Crystal record: Zr6SiGe5 (C2)

This crystal was derived from ZrSi (Cmcm) by replacing 83.3% of the Si by Ge in an ordered pattern.

Method
VASP relaxed the cell in r2SCAN, with PBE PAW potentials (Si, Ge_d, Zr_sv), a 500 eV cutoff, Gaussian smearing of 0.1 eV. A copy was also relaxed with PBEsol (VASP) and the machine-learned potential PET-OMAD-S.

Computing times, on virtual CPUs of a shared Intel Xeon server
Method | k-points | One run
r2SCAN (VASP) | 7×5×5 | not given
r2SCAN (GPAW) | 7×5×5 | 8 min on 8 CPUs
PBEsol (VASP) | 7×5×5 | not given
TPSS (VASP) | 7×5×5 | not given
mBEEF (VASP) | 7×5×5 | not given
PET-OMAD-S | n/a | under 1 s on 1 CPU
One run is the wall time to compute the 12-atom cell from scratch, at fixed geometry with those k-points, plus any analysis of its bands, orbitals and charges, which differs between methods.

The density of states is a broadened average over interpolated bands, and can be 20% or more from the value at the Fermi level itself.

Structure
The crystal is monoclinic, C2 (No. 5), with a = 8.581 Å, b = 10.112 Å, c = 5.420 Å, β = 108.8°. Its sites are Ge 4c (0.165, 0.1712, 0.832), 4c (0.166, 0.4984, 0.336), 2a (0, 0.9962, 0); Si 2b (0, 2/3, 1/2); Zr 4c (0.166, 0.4415, 0.833), 2b (0, 0.9356, 1/2), 4c (0.170, 0.2270, 0.335), 2a (0, 0.7255, 0).

Stability
At 0 K, PET-OMAD-S finds no imaginary vibration in a supercell of 24 atoms. Its r2SCAN energy of mixing from ZrSi and ZrGe in the Cmcm structure is +4 meV/atom.

Properties
Formation energy (eV/atom): r2SCAN gives −0.884, PBEsol gives −0.911, PET-OMAD-S gives −0.927
Volume per atom (Å³): r2SCAN gives 18.55, PBEsol gives 18.13, PET-OMAD-S gives 18.15
Bulk modulus (GPa): PET-OMAD-S gives 126
Density of states within 0.4 eV of E_F (states/eV per atom): r2SCAN gives 0.35, PBEsol gives 0.36

It has no band gap in r2SCAN, and the states at the Fermi level are mainly Zr d.